Trigonal CdHg3S3Te from first principles

CdHg3S3Te was modelled from CdZn3S3Te (P3m1; itself made from ZnS by substitution) by replacing Zn by Hg.

How was it computed?
VASP relaxed the cell in PBEsol, with PBE PAW potentials (S, Cd, Te, Hg), a 450 eV cutoff, Gaussian smearing of 0.02 eV. A copy was also relaxed with the machine-learned potential PET-OMAD-S and r2SCAN (GPAW).

Computing times, on virtual CPUs of a shared Intel Xeon server
Method | k-points | One run
PBEsol (VASP) | 6×6×2 | not given
r2SCAN (GPAW) | 6×6×2 | 95 s on 8 CPUs
PET-OMAD-S | n/a | under 1 s on 1 CPU
One run is the wall time to compute the 8-atom cell from scratch, at fixed geometry with those k-points, plus any analysis of its bands, orbitals and charges, which differs between methods.

The formation energy's elemental references include the S8 molecule.

Where are the atoms?
The crystal is trigonal (P3m1). Its primitive cell in POSCAR format:
CdHg3S3Te
1.0
2.131 -3.6911 0
-4.2621 0 0
0 0 -13.9668
S Hg Cd Te
3 3 1 1
Direct
0.6667 0.3333 0.5482
0.3333 0.6667 0.3093
0.6667 0.3333 0.0753
0.3333 0.6667 0.02
0.6667 0.3333 0.7285
0.3333 0.6667 0.4932
0.6667 0.3333 0.2576
0.3333 0.6667 0.8179

What is known of its stability?
At 0 K, PBEsol finds no imaginary vibration at the zone centre, though PET-OMAD-S finds a vibration that is very soft or unstable.

What does the calculation predict?
Property | Method and value
Formation energy (eV/atom) | PBEsol gives −0.242, PET-OMAD-S gives −0.255
Volume per atom (Å³) | PBEsol gives 27.47, PET-OMAD-S gives 27.29, r2SCAN gives 28.24
Bulk modulus (GPa) | PBEsol gives 53, PET-OMAD-S gives 52
Shear modulus (GPa) | PBEsol gives 14, PET-OMAD-S gives 13
Debye temperature from elasticity (K) | PBEsol gives 156, PET-OMAD-S gives 150

It has no band gap in PBEsol.